Relaxed structures: MgZnO2

The crystal structure of MgZnO2 was changed from C2 to R-3m or P3m1. The composition was held, and the atoms and the lattice relaxed within each structure's symmetry.

MgZnO2 (C2), relaxed in PW91 (SIESTA):
{"group": "C2", "cell": {"a": 4.637, "b": 13.768, "c": 4.636, "beta": 90.03}, "sites": [["Mg", "2a", 0, 0.3341, 0], ["Mg", "2b", 0, 0.1651, 0.5], ["Mg", "2b", 0, 0.8337, 0.5], ["O", "4c", 0.2475, 0.2505, 0.7478], ["O", "4c", 0.2496, 0.9161, 0.7495], ["O", "4c", 0.2497, 0.5834, 0.7503], ["Zn", "2a", 0, 0.6673, 0], ["Zn", "2a", 0, 0.9999, 0], ["Zn", "2b", 0, 0.4999, 0.5]]}

MgZnO2 (R-3m), relaxed in PW91 (SIESTA):
{"group": "R-3m", "cell": {"a": 3.045, "c": 14.827}, "sites": [["Mg", "3a", 0, 0, 0], ["O", "6c", 0, 0, 0.2522], ["Zn", "3b", 0, 0, 0.5]]}

MgZnO2 (P3m1), relaxed in PW91 (SIESTA):
{"group": "P3m1", "cell": {"a": 3.314, "c": 5.17}, "sites": [["Mg", "1b", "1/3", "2/3", 0.4949], ["O", "1b", "1/3", "2/3", 0.8853], ["O", "1c", "2/3", "1/3", 0.3898], ["Zn", "1c", "2/3", "1/3", 0.0021]]}
